Relaxed structures: Sr5MgS6

A uniaxial stress strained Sr5MgS6 along [010]. Positive strain is tensile. Indices refer to the conventional cell of the ordered crystal (C2/m). On the cubic axes of the simpler crystal in which Mg and Sr aren't told apart, [010] is of the type <110>. The atoms and the rest of the lattice relaxed, so that the only stress is the imposed one.

Sr5MgS6 (C2/m), relaxed in HSE06:
{"group": "C2/m", "cell": {"a": 7.243, "b": 12.555, "c": 7.233, "beta": 109.49}, "sites": [["Mg", "2d", 0, 0.5, 0.5], ["S", "4i", 0.2344, 0.5, 0.2635], ["S", "8j", 0.2383, 0.3419, 0.7403], ["Sr", "2a", 0, 0, 0], ["Sr", "4g", 0, 0.333, 0], ["Sr", "4h", 0, 0.1665, 0.5]]}

Sr5MgS6 (C2/m), -2.4% uniaxial strain along [010], relaxed in HSE06:
{"group": "C2/m", "cell": {"a": 7.281, "b": 12.254, "c": 7.27, "beta": 109.17}, "sites": [["Mg", "2d", 0, 0.5, 0.5], ["S", "4i", 0.2355, 0.5, 0.2617], ["S", "8j", 0.2371, 0.3423, 0.7394], ["Sr", "2a", 0, 0, 0], ["Sr", "4g", 0, 0.3324, 0], ["Sr", "4h", 0, 0.1667, 0.5]]}

Sr5MgS6 (C2/m), -2.4% uniaxial strain along [010], relaxed in PBEsol:
{"group": "C2/m", "cell": {"a": 7.212, "b": 12.132, "c": 7.203, "beta": 109.1}, "sites": [["Mg", "2d", 0, 0.5, 0.5], ["S", "4i", 0.2361, 0.5, 0.2603], ["S", "8j", 0.2375, 0.342, 0.7394], ["Sr", "2a", 0, 0, 0], ["Sr", "4g", 0, 0.3318, 0], ["Sr", "4h", 0, 0.1665, 0.5]]}

Sr5MgS6 (C2/m), -2.4% uniaxial strain along [010], relaxed in r2SCAN:
{"group": "C2/m", "cell": {"a": 7.292, "b": 12.271, "c": 7.281, "beta": 109.16}, "sites": [["Mg", "2d", 0, 0.5, 0.5], ["S", "4i", 0.2357, 0.5, 0.2612], ["S", "8j", 0.2371, 0.3423, 0.7393], ["Sr", "2a", 0, 0, 0], ["Sr", "4g", 0, 0.3321, 0], ["Sr", "4h", 0, 0.1666, 0.5]]}

Sr5MgS6 (C2/m), -1.2% uniaxial strain along [010], relaxed in HSE06:
{"group": "C2/m", "cell": {"a": 7.262, "b": 12.404, "c": 7.251, "beta": 109.34}, "sites": [["Mg", "2d", 0, 0.5, 0.5], ["S", "4i", 0.2349, 0.5, 0.2626], ["S", "8j", 0.2377, 0.3421, 0.7398], ["Sr", "2a", 0, 0, 0], ["Sr", "4g", 0, 0.3327, 0], ["Sr", "4h", 0, 0.1666, 0.5]]}

Sr5MgS6 (C2/m), -1.2% uniaxial strain along [010], relaxed in PBEsol:
{"group": "C2/m", "cell": {"a": 7.193, "b": 12.281, "c": 7.185, "beta": 109.32}, "sites": [["Mg", "2d", 0, 0.5, 0.5], ["S", "4i", 0.2357, 0.5, 0.261], ["S", "8j", 0.2379, 0.3418, 0.7397], ["Sr", "2a", 0, 0, 0], ["Sr", "4g", 0, 0.332, 0], ["Sr", "4h", 0, 0.1664, 0.5]]}

Sr5MgS6 (C2/m), -1.2% uniaxial strain along [010], relaxed in r2SCAN:
{"group": "C2/m", "cell": {"a": 7.273, "b": 12.422, "c": 7.263, "beta": 109.34}, "sites": [["Mg", "2d", 0, 0.5, 0.5], ["S", "4i", 0.2352, 0.5, 0.262], ["S", "8j", 0.2377, 0.3421, 0.7397], ["Sr", "2a", 0, 0, 0], ["Sr", "4g", 0, 0.3323, 0], ["Sr", "4h", 0, 0.1665, 0.5]]}

Sr5MgS6 (C2/m), +1.2% uniaxial strain along [010], relaxed in HSE06:
{"group": "C2/m", "cell": {"a": 7.224, "b": 12.706, "c": 7.214, "beta": 109.62}, "sites": [["Mg", "2d", 0, 0.5, 0.5], ["S", "4i", 0.2338, 0.5, 0.2644], ["S", "8j", 0.2389, 0.3417, 0.7408], ["Sr", "2a", 0, 0, 0], ["Sr", "4g", 0, 0.3332, 0], ["Sr", "4h", 0, 0.1664, 0.5]]}

Sr5MgS6 (C2/m), +1.2% uniaxial strain along [010], relaxed in PBEsol:
{"group": "C2/m", "cell": {"a": 7.156, "b": 12.58, "c": 7.148, "beta": 109.7}, "sites": [["Mg", "2d", 0, 0.5, 0.5], ["S", "4i", 0.2348, 0.5, 0.2624], ["S", "8j", 0.2388, 0.3414, 0.7404], ["Sr", "2a", 0, 0, 0], ["Sr", "4g", 0, 0.3325, 0], ["Sr", "4h", 0, 0.1662, 0.5]]}

Sr5MgS6 (C2/m), +1.2% uniaxial strain along [010], relaxed in r2SCAN:
{"group": "C2/m", "cell": {"a": 7.236, "b": 12.724, "c": 7.226, "beta": 109.64}, "sites": [["Mg", "2d", 0, 0.5, 0.5], ["S", "4i", 0.2341, 0.5, 0.2638], ["S", "8j", 0.2388, 0.3416, 0.7406], ["Sr", "2a", 0, 0, 0], ["Sr", "4g", 0, 0.3329, 0], ["Sr", "4h", 0, 0.1663, 0.5]]}

Sr5MgS6 (C2/m), +2.4% uniaxial strain along [010], relaxed in HSE06:
{"group": "C2/m", "cell": {"a": 7.206, "b": 12.856, "c": 7.195, "beta": 109.72}, "sites": [["Mg", "2d", 0, 0.5, 0.5], ["S", "4i", 0.2331, 0.5, 0.2653], ["S", "8j", 0.2396, 0.3414, 0.7413], ["Sr", "2a", 0, 0, 0], ["Sr", "4g", 0, 0.3335, 0], ["Sr", "4h", 0, 0.1663, 0.5]]}

Sr5MgS6 (C2/m), +2.4% uniaxial strain along [010], relaxed in PBEsol:
{"group": "C2/m", "cell": {"a": 7.137, "b": 12.729, "c": 7.129, "beta": 109.86}, "sites": [["Mg", "2d", 0, 0.5, 0.5], ["S", "4i", 0.2344, 0.5, 0.2632], ["S", "8j", 0.2394, 0.3412, 0.7409], ["Sr", "2a", 0, 0, 0], ["Sr", "4g", 0, 0.3328, 0], ["Sr", "4h", 0, 0.1661, 0.5]]}

Sr5MgS6 (C2/m), +2.4% uniaxial strain along [010], relaxed in r2SCAN:
{"group": "C2/m", "cell": {"a": 7.217, "b": 12.875, "c": 7.208, "beta": 109.76}, "sites": [["Mg", "2d", 0, 0.5, 0.5], ["S", "4i", 0.2335, 0.5, 0.2647], ["S", "8j", 0.2395, 0.3414, 0.7411], ["Sr", "2a", 0, 0, 0], ["Sr", "4g", 0, 0.3332, 0], ["Sr", "4h", 0, 0.1663, 0.5]]}

Sr5MgS6 (C2/m), +2.4% uniaxial strain along [010], other dimensions held, relaxed in HSE06:
{"group": "C2/m", "cell": {"a": 7.243, "b": 12.856, "c": 7.233, "beta": 109.49}, "sites": [["Mg", "2d", 0, 0.5, 0.5], ["S", "4i", 0.2332, 0.5, 0.2655], ["S", "8j", 0.2398, 0.3414, 0.7415], ["Sr", "2a", 0, 0, 0], ["Sr", "4g", 0, 0.3338, 0], ["Sr", "4h", 0, 0.1665, 0.5]]}

Sr5MgS6 (C2/m), +2.4% uniaxial strain along [010], other dimensions held, relaxed in PBEsol:
{"group": "C2/m", "cell": {"a": 7.175, "b": 12.729, "c": 7.166, "beta": 109.52}, "sites": [["Mg", "2d", 0, 0.5, 0.5], ["S", "4i", 0.2345, 0.5, 0.2634], ["S", "8j", 0.2397, 0.3411, 0.7412], ["Sr", "2a", 0, 0, 0], ["Sr", "4g", 0, 0.3331, 0], ["Sr", "4h", 0, 0.1663, 0.5]]}

Sr5MgS6 (C2/m), +2.4% uniaxial strain along [010], other dimensions held, relaxed in r2SCAN:
{"group": "C2/m", "cell": {"a": 7.255, "b": 12.875, "c": 7.245, "beta": 109.5}, "sites": [["Mg", "2d", 0, 0.5, 0.5], ["S", "4i", 0.2336, 0.5, 0.2648], ["S", "8j", 0.2397, 0.3413, 0.7414], ["Sr", "2a", 0, 0, 0], ["Sr", "4g", 0, 0.3334, 0], ["Sr", "4h", 0, 0.1664, 0.5]]}
